Computed properties of Ba2CeMoSe6 (P4/mmm)

This crystal was derived from Ba2CeMoO6 (P4/mmm; itself made from BaCeO3 by substitution) by replacing O by Se.

Structure relaxed by PBEsol in the program VASP. Also run on that structure: LAK (VASP).

Computing times, on virtual CPUs of a shared server
Method | k-points | One run
PBEsol (VASP) | 7×7×3 | 3.5 min on 8 CPUs
LAK (VASP) | 7×7×3 | 24 min on 4 CPUs
One run is the wall time to compute the 10-atom cell from scratch, at fixed geometry with those k-points, plus any analysis of its bands, orbitals and charges, which differs between methods.

A machine-learned potential finds that this structure, once disturbed, distorts and gains at least 111 meV per atom. The density of states is a broadened average over interpolated bands, and can be 20% or more from the value at the Fermi level itself. The spins were started parallel, and another order may lie lower.

Tetragonal, P4/mmm (No. 123), with a = 5.271 Å, c = 10.400 Å
Se 2f (0, 1/2, 0), 2g (0, 0, 0.2367), 2e (0, 1/2, 1/2)
Mo 1a (0, 0, 0)
Ba 2h (1/2, 1/2, 0.2349)
Ce 1b (0, 0, 1/2)

Property | Method and value
Formation energy (eV/atom) | PBEsol gives −1.192
Spin moment per atom (μB) | PBEsol gives 0.15, LAK gives 0.22
Volume per atom (Å³) | PBEsol gives 28.89
Density of states at E_F (states/eV per atom) | PBEsol gives 0.52, LAK gives 0.52

It has no band gap in PBEsol, and the states at the Fermi level are mainly Mo d and Se p. With 9×9×4 k-points in place of 7×7×3, PBEsol gives a spin moment per atom of 0.18 μB.